Orthorhombic Sc2PbSnO6 from first principles

Sc2PbSnO6 was derived from Sc2PbZrO6 (Pmn21; itself made from GdScO3 by substitution) by replacing Zr by Sn.

How was it computed?
The geometry is from PBE (VASP, 520 eV cutoff) under symmetry constraints. Values from the machine-learned potential MACE-MPA-0 follow a separate relaxation.

Computing times, on virtual CPUs of a shared server
Method | k-points | One run
PBE (VASP) | 3×3×4 | 4.3 min on 4 CPUs
MACE-MPA-0 | n/a | under 1 s on 1 CPU
One run is the wall time to compute the 20-atom cell from scratch, at fixed geometry with those k-points, plus any analysis of its bands, orbitals and charges, which differs between methods.

Spin-orbit coupling is left out of the properties listed below, though the crystal holds Pb.

What does the calculation predict?
Property | Method and value
Band gap (eV) | PBE gives 2.12
Formation energy (eV/atom) | PBE gives −2.391, MACE-MPA-0 gives −2.527
Volume per atom (Å³) | PBE gives 12.93, MACE-MPA-0 gives 12.97
Bulk modulus (GPa) | MACE-MPA-0 gives 140
Harmonic-mean electron mass (m_e) | PBE gives 3.436
Harmonic-mean hole mass (m_e) | PBE gives 1.65

In PBE the gap is direct; the valence edge is mainly O p and Pb s; the conduction edge is mainly O p and Sn s.

What is known of its stability?
At 0 K, MACE-MPA-0 finds no imaginary vibration in a supercell of 80 atoms.

Where are the atoms?
data_Sc2PbSnO6
_symmetry_space_group_name_H-M 'Pmn21'
_symmetry_Int_Tables_number 31
_cell_length_a 8.016
_cell_length_b 5.83
_cell_length_c 5.532
_cell_angle_alpha 90
_cell_angle_beta 90
_cell_angle_gamma 90
loop_
_atom_site_label
_atom_site_fract_x
_atom_site_fract_y
_atom_site_fract_z
O1 0.1796 0.0738 0.665
O2 0.3206 0.4915 0.265
O3 0 0.678 0.412
O4 0 0.2332 0.1788
Sc1 0.2498 0.2408 0.0053
Sn1 0 0.3205 0.5428
Pb1 0 0.7724 0.9958